Trigonal TaSnSe3Te from first principles

This crystal was modelled from TaWSe3Te (P3m1; itself made from WSe2 by substitution) by replacing W by Sn.

Structure relaxed by rVV10 in a DFT program.

Computing times, on virtual CPUs of a shared Intel Xeon (Granite Rapids) server
Method | k-points | One run
rVV10 | 13×13×3 | 2 min on 1 CPU
r2SCAN+rVV10 | 13×13×3 | 94 s on 1 CPU
One run is the wall time to compute the 6-atom cell from scratch, at fixed geometry with those k-points, plus any analysis of its bands, orbitals and charges, which differs between methods.

A machine-learned potential finds that this structure, once disturbed, distorts and gains at least 70 meV per atom. The density of states is a broadened average over interpolated bands, and can be 20% or more from the value at the Fermi level itself. The geometry comes from the rVV10 functional, which tends to make lattice constants too large, by up to about 3%.

Trigonal, P3m1 (No. 156), with a = 3.604 Å, c = 14.089 Å
Se 1c (2/3, 1/3, 0.6236), 1b (1/3, 2/3, 0.4042), 1c (2/3, 1/3, 0.8588)
Te 1b (1/3, 2/3, 0.0913)
Ta 1b (1/3, 2/3, 0.7410)
Sn 1c (2/3, 1/3, 0.2811)

Method | Formation energy (eV/atom) | Volume per atom (Å³) | Density of states at E_F (states/eV per atom)
rVV10 | −0.331 | 26.41 | 0.73

It has no band gap in rVV10, and the states at the Fermi level are mainly Ta d and Te p.